Computed properties of Sr2ScNbO6 (C2/c)

Sr2ScNbO6 was built from Sr2ScTaO6 (C2/c; itself made from SrZrO3 by substitution) by replacing Ta by Nb.

PBEsol: plane-wave DFT, gave the structure
SevenNet-l3i5+D3(BJ): machine-learned potential, relaxed for itself

Computing times, on virtual CPUs of a shared Intel Xeon (Granite Rapids) server
Method | k-points | One run
PBEsol | 4×4×3 | 44 s on 1 CPU
SevenNet-l3i5+D3(BJ) | n/a | 1.6 s on 1 CPU
One run is the wall time to compute the 20-atom cell from scratch, at fixed geometry with those k-points, plus any analysis of its bands, orbitals and charges, which differs between methods.

data_Sr2ScNbO6
_symmetry_space_group_name_H-M 'C2/c'
_symmetry_Int_Tables_number 15
_cell_length_a 7.972
_cell_length_b 8.094
_cell_length_c 7.996
_cell_angle_alpha 90
_cell_angle_beta 90.02
_cell_angle_gamma 90
loop_
_atom_site_label
_atom_site_fract_x
_atom_site_fract_y
_atom_site_fract_z
O1 0.2962 0.2523 0.2438
O2 0.0065 0.2277 0.0457
O3 0.226 0.4941 0.0005
Sc1 0.25 0.75 0
Sr1 0 0.0073 0.75
Sr2 0 0.4941 0.25
Nb1 0.25 0.25 0

Method | Band gap (eV) | Formation energy (eV/atom) | Volume per atom (Å³) | Highest TO phonon at Γ (cm⁻¹)
PBEsol | 3.04 | −3.222 | 12.90 | 808
SevenNet-l3i5+D3(BJ) | n/a | −3.173 | 13.29 | 799

In PBEsol the gap is nearly direct; the valence edge is mainly O p; the conduction edge is mainly Nb d and Sc d.

A sample of this composition has been made, with a cell that fits P21/c (Barnes et al., 2006).

At 0 K, PBEsol finds it unstable, with imaginary vibration at the zone centre (down to 62i cm⁻¹).